Relaxed structures: GaAl2As3

A uniaxial stress strained GaAl2As3 along [001]. Positive strain is tensile. The atoms and the rest of the lattice relaxed, so that the only stress is the imposed one.

GaAl2As3 (I-4m2), relaxed in optPBE-vdW (VASP):
{"group": "I-4m2", "cell": {"a": 4.073, "c": 17.244}, "sites": [["Al", "4e", 0, 0, 0.3332], ["As", "2d", 0, 0.5, 0.75], ["As", "4f", 0, 0.5, 0.0841], ["Ga", "2a", 0, 0, 0]]}

GaAl2As3 (I-4m2), -2% uniaxial strain along [001], relaxed in r2SCAN (VASP):
{"group": "I-4m2", "cell": {"a": 4.04, "c": 16.666}, "sites": [["Al", "4e", 0, 0, 0.3334], ["As", "2d", 0, 0.5, 0.75], ["As", "4f", 0, 0.5, 0.0837], ["Ga", "2a", 0, 0, 0]]}

GaAl2As3 (I-4m2), -2% uniaxial strain along [001], relaxed in PBEsol (Quantum ESPRESSO):
{"group": "I-4m2", "cell": {"a": 4.039, "c": 16.648}, "sites": [["Al", "4e", 0, 0, 0.3334], ["As", "2d", 0, 0.5, 0.75], ["As", "4f", 0, 0.5, 0.0835], ["Ga", "2a", 0, 0, 0]]}

GaAl2As3 (I-4m2), -2% uniaxial strain along [001], relaxed in optPBE-vdW (VASP):
{"group": "I-4m2", "cell": {"a": 4.099, "c": 16.9}, "sites": [["Al", "4e", 0, 0, 0.3331], ["As", "2d", 0, 0.5, 0.75], ["As", "4f", 0, 0.5, 0.0842], ["Ga", "2a", 0, 0, 0]]}

GaAl2As3 (I-4m2), -1% uniaxial strain along [001], relaxed in r2SCAN (VASP):
{"group": "I-4m2", "cell": {"a": 4.027, "c": 16.836}, "sites": [["Al", "4e", 0, 0, 0.3334], ["As", "2d", 0, 0.5, 0.75], ["As", "4f", 0, 0.5, 0.0836], ["Ga", "2a", 0, 0, 0]]}

GaAl2As3 (I-4m2), -1% uniaxial strain along [001], relaxed in optPBE-vdW (VASP):
{"group": "I-4m2", "cell": {"a": 4.086, "c": 17.072}, "sites": [["Al", "4e", 0, 0, 0.3331], ["As", "2d", 0, 0.5, 0.75], ["As", "4f", 0, 0.5, 0.0842], ["Ga", "2a", 0, 0, 0]]}

GaAl2As3 (I-4m2), +1% uniaxial strain along [001], relaxed in r2SCAN (VASP):
{"group": "I-4m2", "cell": {"a": 4.002, "c": 17.176}, "sites": [["Al", "4e", 0, 0, 0.3334], ["As", "2d", 0, 0.5, 0.75], ["As", "4f", 0, 0.5, 0.0835], ["Ga", "2a", 0, 0, 0]]}

GaAl2As3 (I-4m2), +1% uniaxial strain along [001], relaxed in optPBE-vdW (VASP):
{"group": "I-4m2", "cell": {"a": 4.061, "c": 17.417}, "sites": [["Al", "4e", 0, 0, 0.3332], ["As", "2d", 0, 0.5, 0.75], ["As", "4f", 0, 0.5, 0.0841], ["Ga", "2a", 0, 0, 0]]}

GaAl2As3 (I-4m2), +2% uniaxial strain along [001], relaxed in r2SCAN (VASP):
{"group": "I-4m2", "cell": {"a": 3.99, "c": 17.346}, "sites": [["Al", "4e", 0, 0, 0.3335], ["As", "2d", 0, 0.5, 0.75], ["As", "4f", 0, 0.5, 0.0835], ["Ga", "2a", 0, 0, 0]]}

GaAl2As3 (I-4m2), +2% uniaxial strain along [001], relaxed in optPBE-vdW (VASP):
{"group": "I-4m2", "cell": {"a": 4.049, "c": 17.589}, "sites": [["Al", "4e", 0, 0, 0.3332], ["As", "2d", 0, 0.5, 0.75], ["As", "4f", 0, 0.5, 0.0841], ["Ga", "2a", 0, 0, 0]]}

GaAl2As3 (I-4m2), +2% uniaxial strain along [001], other dimensions held, relaxed in r2SCAN (VASP):
{"group": "I-4m2", "cell": {"a": 4.014, "c": 17.346}, "sites": [["Al", "4e", 0, 0, 0.3334], ["As", "2d", 0, 0.5, 0.75], ["As", "4f", 0, 0.5, 0.0835], ["Ga", "2a", 0, 0, 0]]}

GaAl2As3 (I-4m2), +2% uniaxial strain along [001], other dimensions held, relaxed in optPBE-vdW (VASP):
{"group": "I-4m2", "cell": {"a": 4.073, "c": 17.589}, "sites": [["Al", "4e", 0, 0, 0.3332], ["As", "2d", 0, 0.5, 0.75], ["As", "4f", 0, 0.5, 0.0841], ["Ga", "2a", 0, 0, 0]]}
